Computed properties of AuCuGa (P3m1)

This crystal was derived from AuCuZn (P3m1) by replacing Zn by Ga.

Method
We optimised the atoms and lattice with plane-wave r2SCAN in our DFT code, keeping the symmetry. For comparison we relaxed it with the hybrid HSE06 (our DFT code).

Computing times, on virtual CPUs of a shared AMD EPYC server
Method | k-points | One run
r2SCAN (our DFT code) | 11×11×14 | 60 s on 1 CPU
r2SCAN+SOC (our DFT code) | 11×11×14 | 3 min on 4 CPUs
r2SCAN-L (VASP) | 11×11×14 | not given
HSE06 (our DFT code) | 9×9×11 | 50 s on 4 CPUs
HSEsol (our DFT code) | 9×9×11 | 51 s on 4 CPUs
One run is the wall time to compute the 3-atom cell from scratch, at fixed geometry with those k-points, plus any analysis of its bands, orbitals and charges, which differs between methods.

A machine-learned potential finds that this structure, once disturbed, distorts and gains at least 54 meV per atom. The plasma energy is the unscreened one, from the bands' slopes on the Fermi surface, which was sampled on a fine grid of its own, and not on the k-mesh. It is not the plasmon's energy, which is shifted by transitions between bands. Among metals that have been measured, Drude fits to optical data mostly come within 10% of such values for simple and noble metals. They are up to about 40% lower for transition metals and their compounds, and lower still for strongly correlated ones. The mean over directions is a root mean square. Spin-orbit coupling can matter with Au: in tests on metals with 5d elements, it lowered the plasma energy by 5% typically and 17% at most. The product ρλ of resistivity and mean free path follows from the Fermi surface alone, which was sampled on a fine grid of its own, and not on the k-mesh. It assumes one mean free path λ for all electrons, and gives neither ρ nor λ by itself. The smaller it is, the less resistivity a thin film's or wire's surfaces add. As a guide to real films it is rough: among metals that have been measured, fits to resistivity against thickness match it for some, and are larger for most, at times tenfold. The mean over directions is a harmonic one. Spin-orbit coupling can matter with Au: in tests on W and Pt, it raised ρλ by 10 to 25%. HSE06 tends to make a metal's bands too wide and its moments too large, so a GGA is often nearer to measurement.

Structure
The crystal is trigonal, P3m1 (No. 156), with a = 4.308 Å, c = 2.821 Å. Its sites are Cu 1a (0, 0, 0.047); Ga 1c (2/3, 1/3, 0.740); Au 1b (1/3, 2/3, 0.525).

Stability
At 0 K, PBEsol in our DFT code finds almost no stiffness against one strain.

Properties
Property | r2SCAN | HSE06
Formation energy (eV/atom) | −0.032 | −0.107
Volume per atom (Å³) | 15.11 | 15.31
Drude plasma energy (mean over directions), in eV | 7.46 | n/a
Resistivity times mean free path, ρλ (mean over directions), in 10⁻¹⁶ Ω m² | 9.91 | n/a

It has no band gap in r2SCAN. It has none in HSE06 or HSEsol either.